Orthorhombic CaEuAl8 from first principles

This crystal was built from SrEuAl8 (Cmmm; itself made from EuAl4 by substitution) by replacing Sr by Ca.

How was it computed?
VASP relaxed the cell in PBE, with PBE PAW potentials (Al, Ca_sv, Eu), a 500 eV cutoff, Gaussian smearing of 0.1 eV. A copy was also relaxed with the machine-learned potential PET-OMat-S.

Computing times, on virtual CPUs of a shared server
Method | k-points | One run
PBE (VASP) | 6×6×5 | 5 min on 8 CPUs
PET-OMat-S | n/a | under 1 s on 1 CPU
One run is the wall time to compute the 10-atom cell from scratch, at fixed geometry with those k-points, plus any analysis of its bands, orbitals and charges, which differs between methods.

The density of states is a broadened average over interpolated bands, and can be 20% or more from the value at the Fermi level itself. PBE: Without U the 4f levels lie too near the Fermi level. The spins were started parallel, and another order may lie lower.

Where are the atoms?
The crystal is orthorhombic (Cmmm). Its primitive cell in extended XYZ format, in Å:
10
Lattice="3.4331 5.4169 0 -6.413 -0.0383 0 0 0 6.1123" pbc="T T T"
Al -3.207 -0.019 4.579
Al -3.207 -0.019 1.534
Al -2.607 2.071 0
Al -0.373 3.308 0
Al 1.717 2.708 1.534
Al 1.717 2.708 4.579
Al 2.32 4.8 3.056
Al -5.3 0.578 3.056
Ca 0 0 0
Eu -1.49 2.689 3.056

What is known of its stability?
At 0 K, PET-OMat-S finds no imaginary vibration in a supercell of 80 atoms.

What does the calculation predict?
Property | PBE | PET-OMat-S
Formation energy (eV/atom) | −0.247 | −0.247
Spin moment per atom (μB) | 0.69 | n/a
Volume per atom (Å³) | 21.15 | 21.25
Bulk modulus (GPa) | n/a | 57
Density of states at E_F (states/eV per atom) | 0.35 | n/a

It has no band gap in PBE, and the states at the Fermi level are mainly Eu f and Al p.